Relaxed structures: Ta3Mo2

In Ta3Mo2, every Mo atom was replaced by Cr, Mn, Nb or W. Each began in the structure of Ta3Mo2, and the atoms and the lattice relaxed within its symmetry.

Ta3Mo2 (R-3m), relaxed in LDA (VASP):
{"group": "R-3m", "cell": {"a": 4.477, "c": 14.094}, "sites": [["Mo", "6c", 0, 0, 0.4023], ["Ta", "3a", 0, 0, 0], ["Ta", "6c", 0, 0, 0.206]]}

Ta3Mo2 (R-3m), relaxed in OFR2 (VASP):
{"group": "R-3m", "cell": {"a": 4.51, "c": 14.242}, "sites": [["Mo", "6c", 0, 0, 0.4026], ["Ta", "3a", 0, 0, 0], ["Ta", "6c", 0, 0, 0.2066]]}

Ta3Mo2 (R-3m), relaxed in HISS (our DFT code):
{"group": "R-3m", "cell": {"a": 4.498, "c": 14.389}, "sites": [["Mo", "6c", 0, 0, 0.4034], ["Ta", "3a", 0, 0, 0], ["Ta", "6c", 0, 0, 0.2087]]}

Ta3Cr2 (R-3m), relaxed in PBEsol (our DFT code):
{"group": "R-3m", "cell": {"a": 4.337, "c": 13.87}, "sites": [["Cr", "6c", 0, 0, 0.4026], ["Ta", "3a", 0, 0, 0], ["Ta", "6c", 0, 0, 0.2093]]}

Ta3Cr2 (R-3m), relaxed in LDA (VASP):
{"group": "R-3m", "cell": {"a": 4.296, "c": 13.825}, "sites": [["Cr", "6c", 0, 0, 0.4022], ["Ta", "3a", 0, 0, 0], ["Ta", "6c", 0, 0, 0.2092]]}

Ta3Cr2 (R-3m), relaxed in OFR2 (VASP):
{"group": "R-3m", "cell": {"a": 4.334, "c": 13.957}, "sites": [["Cr", "6c", 0, 0, 0.4028], ["Ta", "3a", 0, 0, 0], ["Ta", "6c", 0, 0, 0.21]]}

Ta3Cr2 (R-3m), relaxed in HSE06 (our DFT code):
{"group": "R-3m", "cell": {"a": 4.321, "c": 14.261}, "sites": [["Cr", "6c", 0, 0, 0.4031], ["Ta", "3a", 0, 0, 0], ["Ta", "6c", 0, 0, 0.2117]]}

Ta3Mn2 (R-3m), relaxed in PBEsol (our DFT code):
{"group": "R-3m", "cell": {"a": 4.336, "c": 13.583}, "sites": [["Mn", "6c", 0, 0, 0.3994], ["Ta", "3a", 0, 0, 0], ["Ta", "6c", 0, 0, 0.2099]]}

Ta3Mn2 (R-3m), relaxed in LDA (VASP):
{"group": "R-3m", "cell": {"a": 4.308, "c": 13.477}, "sites": [["Mn", "6c", 0, 0, 0.3993], ["Ta", "3a", 0, 0, 0], ["Ta", "6c", 0, 0, 0.2098]]}

Ta3Mn2 (R-3m), relaxed in OFR2 (VASP):
{"group": "R-3m", "cell": {"a": 4.346, "c": 13.619}, "sites": [["Mn", "6c", 0, 0, 0.3994], ["Ta", "3a", 0, 0, 0], ["Ta", "6c", 0, 0, 0.2104]]}

Ta3Mn2 (R-3m), relaxed in HSE06 (our DFT code):
{"group": "R-3m", "cell": {"a": 4.374, "c": 13.696}, "sites": [["Mn", "6c", 0, 0, 0.3991], ["Ta", "3a", 0, 0, 0], ["Ta", "6c", 0, 0, 0.2137]]}

Ta3Nb2 (R-3m), relaxed in PBEsol (our DFT code):
{"group": "R-3m", "cell": {"a": 4.644, "c": 14.129}, "sites": [["Nb", "6c", 0, 0, 0.4025], ["Ta", "3a", 0, 0, 0], ["Ta", "6c", 0, 0, 0.2029]]}

Ta3Nb2 (R-3m), relaxed in LDA (VASP):
{"group": "R-3m", "cell": {"a": 4.613, "c": 14.023}, "sites": [["Nb", "6c", 0, 0, 0.4023], ["Ta", "3a", 0, 0, 0], ["Ta", "6c", 0, 0, 0.2029]]}

Ta3Nb2 (R-3m), relaxed in OFR2 (VASP):
{"group": "R-3m", "cell": {"a": 4.655, "c": 14.165}, "sites": [["Nb", "6c", 0, 0, 0.4025], ["Ta", "3a", 0, 0, 0], ["Ta", "6c", 0, 0, 0.2029]]}

Ta3Nb2 (R-3m), relaxed in HISS (our DFT code):
{"group": "R-3m", "cell": {"a": 4.684, "c": 14.206}, "sites": [["Nb", "6c", 0, 0, 0.4041], ["Ta", "3a", 0, 0, 0], ["Ta", "6c", 0, 0, 0.2042]]}

Ta3Nb2 (R-3m), relaxed in HSE06 (our DFT code):
{"group": "R-3m", "cell": {"a": 4.687, "c": 14.188}, "sites": [["Nb", "6c", 0, 0, 0.4038], ["Ta", "3a", 0, 0, 0], ["Ta", "6c", 0, 0, 0.2042]]}

Ta3W2 (R-3m), relaxed in r2SCAN (our DFT code):
{"group": "R-3m", "cell": {"a": 4.567, "c": 14.177}, "sites": [["Ta", "3a", 0, 0, 0], ["Ta", "6c", 0, 0, 0.2055], ["W", "6c", 0, 0, 0.403]]}

Ta3W2 (R-3m), relaxed in PBEsol (our DFT code):
{"group": "R-3m", "cell": {"a": 4.535, "c": 14.107}, "sites": [["Ta", "3a", 0, 0, 0], ["Ta", "6c", 0, 0, 0.2049], ["W", "6c", 0, 0, 0.4026]]}

Ta3W2 (R-3m), relaxed in LDA (VASP):
{"group": "R-3m", "cell": {"a": 4.506, "c": 14.056}, "sites": [["Ta", "3a", 0, 0, 0], ["Ta", "6c", 0, 0, 0.2047], ["W", "6c", 0, 0, 0.4023]]}

Ta3W2 (R-3m), relaxed in OFR2 (VASP):
{"group": "R-3m", "cell": {"a": 4.546, "c": 14.134}, "sites": [["Ta", "3a", 0, 0, 0], ["Ta", "6c", 0, 0, 0.2052], ["W", "6c", 0, 0, 0.4028]]}

Ta3W2 (R-3m), relaxed in HSE06 (our DFT code):
{"group": "R-3m", "cell": {"a": 4.556, "c": 14.214}, "sites": [["Ta", "3a", 0, 0, 0], ["Ta", "6c", 0, 0, 0.2058], ["W", "6c", 0, 0, 0.4034]]}

Ta3Nb2 (R-3m), held on the lattice of Ta3Mo2, relaxed in r2SCAN (our DFT code):
{"group": "R-3m", "cell": {"a": 4.524, "c": 14.327}, "sites": [["Nb", "6c", 0, 0, 0.4024], ["Ta", "3a", 0, 0, 0], ["Ta", "6c", 0, 0, 0.203]]}

Ta3Nb2 (R-3m), held on the lattice of Ta3Mo2, relaxed in PBEsol (our DFT code):
{"group": "R-3m", "cell": {"a": 4.501, "c": 14.182}, "sites": [["Nb", "6c", 0, 0, 0.4022], ["Ta", "3a", 0, 0, 0], ["Ta", "6c", 0, 0, 0.2029]]}

Ta3Nb2 (R-3m), held on the lattice of Ta3Mo2, relaxed in LDA (VASP):
{"group": "R-3m", "cell": {"a": 4.478, "c": 14.093}, "sites": [["Nb", "6c", 0, 0, 0.4021], ["Ta", "3a", 0, 0, 0], ["Ta", "6c", 0, 0, 0.2029]]}

Ta3Nb2 (R-3m), held on the lattice of Ta3Mo2, relaxed in OFR2 (VASP):
{"group": "R-3m", "cell": {"a": 4.51, "c": 14.243}, "sites": [["Nb", "6c", 0, 0, 0.4022], ["Ta", "3a", 0, 0, 0], ["Ta", "6c", 0, 0, 0.2029]]}

Ta3Nb2 (R-3m), held on the lattice of Ta3Mo2, relaxed in HSE06 (our DFT code):
{"group": "R-3m", "cell": {"a": 4.505, "c": 14.381}, "sites": [["Nb", "6c", 0, 0, 0.4026], ["Ta", "3a", 0, 0, 0], ["Ta", "6c", 0, 0, 0.2036]]}
